Relaxed structures: Cd4STe3

In Cd4STe3, every Cd atom was replaced by Mg, Zn, Hg or Pb. Each began in the structure of Cd4STe3, and the atoms and the lattice relaxed within its symmetry.

Cd4STe3 (Cm), relaxed in r2SCAN (our DFT code):
{"group": "Cm", "cell": {"a": 14.976, "b": 4.52, "c": 7.815, "beta": 100.27}, "sites": [["Cd", "2a", 0.2453, 0.5, 0.2493], ["Cd", "2a", 0.2672, 0, 0.7537], ["Cd", "2a", 0.4916, 0.5, 0.9765], ["Cd", "2a", 0.496, 0, 0.5215], ["S", "2a", 0.4402, 0, 0.8156], ["Te", "2a", 0.1834, 0, 0.0507], ["Te", "2a", 0.1893, 0.5, 0.5716], ["Te", "2a", 0.4371, 0.5, 0.311]]}

Cd4STe3 (Cm), relaxed in PBEsol (our DFT code):
{"group": "Cm", "cell": {"a": 14.823, "b": 4.473, "c": 7.736, "beta": 100.25}, "sites": [["Cd", "2a", 0.2452, 0.5, 0.2495], ["Cd", "2a", 0.2674, 0, 0.7534], ["Cd", "2a", 0.4917, 0.5, 0.9767], ["Cd", "2a", 0.4958, 0, 0.5216], ["S", "2a", 0.4404, 0, 0.816], ["Te", "2a", 0.1836, 0, 0.0504], ["Te", "2a", 0.189, 0.5, 0.5716], ["Te", "2a", 0.437, 0.5, 0.3109]]}

Cd4STe3 (Cm), relaxed in r2SCAN+SOC (our DFT code):
{"group": "Cm", "cell": {"a": 14.974, "b": 4.519, "c": 7.815, "beta": 100.27}, "sites": [["Cd", "2a", 0.2453, 0.5, 0.2493], ["Cd", "2a", 0.2672, 0, 0.7538], ["Cd", "2a", 0.4916, 0.5, 0.9764], ["Cd", "2a", 0.496, 0, 0.5216], ["S", "2a", 0.4402, 0, 0.8156], ["Te", "2a", 0.1834, 0, 0.0507], ["Te", "2a", 0.1893, 0.5, 0.5716], ["Te", "2a", 0.4371, 0.5, 0.311]]}

Cd4STe3 (Cm), relaxed in HSE06 (our DFT code):
{"group": "Cm", "cell": {"a": 14.994, "b": 4.52, "c": 7.826, "beta": 100.19}, "sites": [["Cd", "2a", 0.2454, 0.5, 0.2495], ["Cd", "2a", 0.2669, 0, 0.7536], ["Cd", "2a", 0.4919, 0.5, 0.9771], ["Cd", "2a", 0.496, 0, 0.5212], ["S", "2a", 0.4399, 0, 0.8151], ["Te", "2a", 0.1836, 0, 0.0511], ["Te", "2a", 0.1892, 0.5, 0.5714], ["Te", "2a", 0.437, 0.5, 0.3111]]}

Cd4STe3 (Cm), relaxed in optB88-vdW (SIESTA):
{"group": "Cm", "cell": {"a": 14.996, "b": 4.526, "c": 7.821, "beta": 100.42}, "sites": [["Cd", "2a", 0.2447, 0.5, 0.2492], ["Cd", "2a", 0.2686, 0, 0.7521], ["Cd", "2a", 0.4916, 0.5, 0.9762], ["Cd", "2a", 0.4949, 0, 0.5235], ["S", "2a", 0.441, 0, 0.8179], ["Te", "2a", 0.1836, 0, 0.0484], ["Te", "2a", 0.1886, 0.5, 0.5717], ["Te", "2a", 0.437, 0.5, 0.311]]}

Mg4STe3 (Cm), relaxed in r2SCAN+SOC (our DFT code):
{"group": "Cm", "cell": {"a": 14.684, "b": 4.426, "c": 7.667, "beta": 100.32}, "sites": [["Mg", "2a", 0.2457, 0.5, 0.2488], ["Mg", "2a", 0.2688, 0, 0.7558], ["Mg", "2a", 0.4895, 0.5, 0.9711], ["Mg", "2a", 0.496, 0, 0.5263], ["S", "2a", 0.4397, 0, 0.815], ["Te", "2a", 0.1822, 0, 0.0494], ["Te", "2a", 0.1901, 0.5, 0.5725], ["Te", "2a", 0.4381, 0.5, 0.3111]]}

Mg4STe3 (Cm), relaxed in optB88-vdW (SIESTA):
{"group": "Cm", "cell": {"a": 14.747, "b": 4.454, "c": 7.724, "beta": 100.19}, "sites": [["Mg", "2a", 0.0042, 0.5, 0.4757], ["Mg", "2a", 0.0096, 0, 0.027], ["Mg", "2a", 0.2322, 0.5, 0.2451], ["Mg", "2a", 0.2544, 0, 0.7508], ["S", "2a", 0.0602, 0.5, 0.1849], ["Te", "2a", 0.062, 0, 0.6888], ["Te", "2a", 0.3102, 0, 0.4277], ["Te", "2a", 0.3171, 0.5, 0.9498]]}

Zn4STe3 (Cm), relaxed in r2SCAN+SOC (our DFT code):
{"group": "Cm", "cell": {"a": 13.902, "b": 4.206, "c": 7.269, "beta": 100.23}, "sites": [["S", "2a", 0.0608, 0.5, 0.1858], ["Te", "2a", 0.0631, 0, 0.6882], ["Te", "2a", 0.3102, 0, 0.4284], ["Te", "2a", 0.316, 0.5, 0.9489], ["Zn", "2a", 0.0044, 0.5, 0.4759], ["Zn", "2a", 0.0084, 0, 0.0255], ["Zn", "2a", 0.2321, 0.5, 0.2464], ["Zn", "2a", 0.255, 0, 0.7508]]}

Zn4STe3 (Cm), relaxed in HSE06 (our DFT code):
{"group": "Cm", "cell": {"a": 13.978, "b": 4.224, "c": 7.309, "beta": 100.19}, "sites": [["S", "2a", 0.0608, 0.5, 0.1858], ["Te", "2a", 0.0631, 0, 0.6882], ["Te", "2a", 0.3103, 0, 0.4285], ["Te", "2a", 0.3159, 0.5, 0.9488], ["Zn", "2a", 0.0045, 0.5, 0.4763], ["Zn", "2a", 0.0082, 0, 0.025], ["Zn", "2a", 0.2322, 0.5, 0.2467], ["Zn", "2a", 0.2549, 0, 0.7507]]}

Zn4STe3 (Cm), relaxed in optB88-vdW (SIESTA):
{"group": "Cm", "cell": {"a": 13.979, "b": 4.228, "c": 7.306, "beta": 100.35}, "sites": [["S", "2a", 0.06, 0.5, 0.1846], ["Te", "2a", 0.0631, 0, 0.6888], ["Te", "2a", 0.3102, 0, 0.4277], ["Te", "2a", 0.3164, 0.5, 0.9499], ["Zn", "2a", 0.0048, 0.5, 0.4748], ["Zn", "2a", 0.0094, 0, 0.0273], ["Zn", "2a", 0.2306, 0.5, 0.246], ["Zn", "2a", 0.2555, 0, 0.7507]]}

Hg4STe3 (Cm), relaxed in r2SCAN (our DFT code) (doubtful: two programs disagree under PBEsol):
{"group": "Cm", "cell": {"a": 15.058, "b": 4.542, "c": 7.838, "beta": 100.41}, "sites": [["Hg", "2a", 0.242, 0.5, 0.2494], ["Hg", "2a", 0.2697, 0, 0.7485], ["Hg", "2a", 0.4944, 0.5, 0.9849], ["Hg", "2a", 0.4949, 0, 0.5193], ["S", "2a", 0.4412, 0, 0.8168], ["Te", "2a", 0.1849, 0, 0.0478], ["Te", "2a", 0.1882, 0.5, 0.5718], ["Te", "2a", 0.4346, 0.5, 0.3116]]}

Hg4STe3 (Cm), relaxed in PBEsol (our DFT code) (doubtful: two programs disagree under PBEsol):
{"group": "Cm", "cell": {"a": 14.911, "b": 4.496, "c": 7.767, "beta": 100.37}, "sites": [["Hg", "2a", 0.2432, 0.5, 0.2496], ["Hg", "2a", 0.2689, 0, 0.7501], ["Hg", "2a", 0.4937, 0.5, 0.9829], ["Hg", "2a", 0.4952, 0, 0.5197], ["S", "2a", 0.441, 0, 0.8164], ["Te", "2a", 0.1847, 0, 0.0484], ["Te", "2a", 0.1882, 0.5, 0.5716], ["Te", "2a", 0.4351, 0.5, 0.3113]]}

Hg4STe3 (Cm), relaxed in r2SCAN+SOC (our DFT code):
{"group": "Cm", "cell": {"a": 15.006, "b": 4.527, "c": 7.808, "beta": 100.4}, "sites": [["Hg", "2a", 0.2427, 0.5, 0.249], ["Hg", "2a", 0.2693, 0, 0.7489], ["Hg", "2a", 0.4939, 0.5, 0.9842], ["Hg", "2a", 0.4952, 0, 0.52], ["S", "2a", 0.4409, 0, 0.8167], ["Te", "2a", 0.1847, 0, 0.0481], ["Te", "2a", 0.1884, 0.5, 0.5713], ["Te", "2a", 0.4349, 0.5, 0.3119]]}

Hg4STe3 (Cm), relaxed in HSE06 (our DFT code):
{"group": "Cm", "cell": {"a": 15.032, "b": 4.534, "c": 7.833, "beta": 100.28}, "sites": [["Hg", "2a", 0.2431, 0.5, 0.2495], ["Hg", "2a", 0.2683, 0, 0.7495], ["Hg", "2a", 0.4943, 0.5, 0.9839], ["Hg", "2a", 0.4953, 0, 0.519], ["S", "2a", 0.4404, 0, 0.8157], ["Te", "2a", 0.1848, 0, 0.0494], ["Te", "2a", 0.1885, 0.5, 0.5713], ["Te", "2a", 0.4352, 0.5, 0.3117]]}

Hg4STe3 (Cm), relaxed in optB88-vdW (SIESTA):
{"group": "Cm", "cell": {"a": 15.01, "b": 4.532, "c": 7.801, "beta": 100.65}, "sites": [["Hg", "2a", 0.244, 0.5, 0.248], ["Hg", "2a", 0.2682, 0, 0.753], ["Hg", "2a", 0.4914, 0.5, 0.9795], ["Hg", "2a", 0.4969, 0, 0.5211], ["S", "2a", 0.4408, 0, 0.8165], ["Te", "2a", 0.1833, 0, 0.0484], ["Te", "2a", 0.1895, 0.5, 0.5717], ["Te", "2a", 0.436, 0.5, 0.3119]]}

Pb4STe3 (C2/m), relaxed in r2SCAN+SOC (our DFT code):
{"group": "C2/m", "cell": {"a": 14.96, "b": 4.516, "c": 7.805, "beta": 99.95}, "sites": [["Pb", "4i", 0.1149, 0.5, 0.8896], ["Pb", "4i", 0.1222, 0, 0.3546], ["S", "2a", 0, 0, 0], ["Te", "2d", 0, 0.5, 0.5], ["Te", "4i", 0.2407, 0, 0.748]]}

Pb4STe3 (C2/m), relaxed in HSE06 (our DFT code):
{"group": "C2/m", "cell": {"a": 14.962, "b": 4.508, "c": 7.803, "beta": 99.99}, "sites": [["Pb", "4i", 0.1148, 0.5, 0.8891], ["Pb", "4i", 0.1225, 0, 0.3556], ["S", "2a", 0, 0, 0], ["Te", "2d", 0, 0.5, 0.5], ["Te", "4i", 0.2404, 0, 0.7477]]}

Pb4STe3 (C2/m), relaxed in optB88-vdW (SIESTA):
{"group": "C2/m", "cell": {"a": 15.073, "b": 4.553, "c": 7.879, "beta": 100.02}, "sites": [["Pb", "4i", 0.1147, 0, 0.3906], ["Pb", "4i", 0.1225, 0.5, 0.8545], ["S", "2d", 0, 0.5, 0.5], ["Te", "2a", 0, 0, 0], ["Te", "4i", 0.2396, 0.5, 0.2474]]}

Hg4STe3 (Cm), held on the lattice of Cd4STe3, relaxed in r2SCAN (our DFT code):
{"group": "Cm", "cell": {"a": 14.976, "b": 4.52, "c": 7.815, "beta": 100.27}, "sites": [["Hg", "2a", 0.2418, 0.5, 0.2494], ["Hg", "2a", 0.2699, 0, 0.7484], ["Hg", "2a", 0.4942, 0.5, 0.9848], ["Hg", "2a", 0.4948, 0, 0.5192], ["S", "2a", 0.4416, 0, 0.8172], ["Te", "2a", 0.185, 0, 0.0475], ["Te", "2a", 0.1882, 0.5, 0.5719], ["Te", "2a", 0.4346, 0.5, 0.3116]]}

Hg4STe3 (Cm), held on the lattice of Cd4STe3, relaxed in PBEsol (our DFT code):
{"group": "Cm", "cell": {"a": 14.823, "b": 4.473, "c": 7.736, "beta": 100.25}, "sites": [["Hg", "2a", 0.2428, 0.5, 0.2495], ["Hg", "2a", 0.2693, 0, 0.7498], ["Hg", "2a", 0.4935, 0.5, 0.983], ["Hg", "2a", 0.4951, 0, 0.5197], ["S", "2a", 0.4414, 0, 0.817], ["Te", "2a", 0.1847, 0, 0.0479], ["Te", "2a", 0.1882, 0.5, 0.5718], ["Te", "2a", 0.4351, 0.5, 0.3114]]}

Hg4STe3 (Cm), held on the lattice of Cd4STe3, relaxed in r2SCAN+SOC (our DFT code):
{"group": "Cm", "cell": {"a": 14.974, "b": 4.519, "c": 7.815, "beta": 100.27}, "sites": [["Hg", "2a", 0.2427, 0.5, 0.2493], ["Hg", "2a", 0.2691, 0, 0.7493], ["Hg", "2a", 0.4938, 0.5, 0.9837], ["Hg", "2a", 0.4951, 0, 0.5198], ["S", "2a", 0.441, 0, 0.8165], ["Te", "2a", 0.1848, 0, 0.0484], ["Te", "2a", 0.1884, 0.5, 0.5714], ["Te", "2a", 0.4351, 0.5, 0.3117]]}

Hg4STe3 (Cm), held on the lattice of Cd4STe3, relaxed in HSE06 (our DFT code):
{"group": "Cm", "cell": {"a": 14.994, "b": 4.52, "c": 7.826, "beta": 100.19}, "sites": [["Hg", "2a", 0.2432, 0.5, 0.2497], ["Hg", "2a", 0.2683, 0, 0.7498], ["Hg", "2a", 0.4942, 0.5, 0.9836], ["Hg", "2a", 0.4953, 0, 0.519], ["S", "2a", 0.4405, 0, 0.8156], ["Te", "2a", 0.1848, 0, 0.0494], ["Te", "2a", 0.1885, 0.5, 0.5714], ["Te", "2a", 0.4353, 0.5, 0.3115]]}

Hg4STe3 (Cm), held on the lattice of Cd4STe3, relaxed in optB88-vdW (SIESTA):
{"group": "Cm", "cell": {"a": 14.999, "b": 4.526, "c": 7.82, "beta": 100.43}, "sites": [["Hg", "2a", 0.2441, 0.5, 0.248], ["Hg", "2a", 0.268, 0, 0.7528], ["Hg", "2a", 0.4914, 0.5, 0.9798], ["Hg", "2a", 0.4967, 0, 0.5214], ["S", "2a", 0.4407, 0, 0.8164], ["Te", "2a", 0.1834, 0, 0.0484], ["Te", "2a", 0.1894, 0.5, 0.5712], ["Te", "2a", 0.4362, 0.5, 0.3121]]}
